Computed properties of CuSn2GeO4 (Cm)

This crystal was derived from MgSn2GeO4 (Cm; itself made from SnO by substitution) by replacing Mg by Cu.

Structure relaxed by rev-vdW-DF2 in the program VASP.

Computing times, on virtual CPUs of a shared server
Method | k-points | One run
rev-vdW-DF2 (VASP) | 11×11×3 | 3.8 min on 6 CPUs
One run is the wall time to compute the 8-atom cell from scratch, at fixed geometry with those k-points, plus any analysis of its bands, orbitals and charges, which differs between methods.

A machine-learned potential finds that this structure, once disturbed, distorts and gains at least 102 meV per atom. The density of states is a broadened average over interpolated bands, and can be 20% or more from the value at the Fermi level itself. rev-vdW-DF2 often misses the gap of magnetic compounds like this one. The spins were started parallel, and another order may lie lower.

{"space_group": "Cm (No. 8)", "abc_angstrom": [4.946, 4.511, 10.949], "angles": [90, 101.22, 90], "sites": [["O", "2a", 0.3447, 0, 0.9669], ["O", "2a", 0.0636, 0, 0.4416], ["O", "2a", 0.8121, 0, 0.834], ["O", "2a", 0.4843, 0, 0.2842], ["Cu", "2a", 0.8992, 0, 0.2646], ["Ge", "2a", 0.1725, 0, 0.7843], ["Sn", "2a", 0.7955, 0, 0.0271], ["Sn", "2a", 0.5112, 0, 0.4803]]}

Method | Formation energy (eV/atom) | Spin moment per atom (μB) | Volume per atom (Å³) | Density of states at E_F (states/eV per atom)
rev-vdW-DF2 | −1.029 | 0.05 | 14.98 | 0.45

It has no band gap in rev-vdW-DF2, and the states at the Fermi level are mainly Cu d and O p.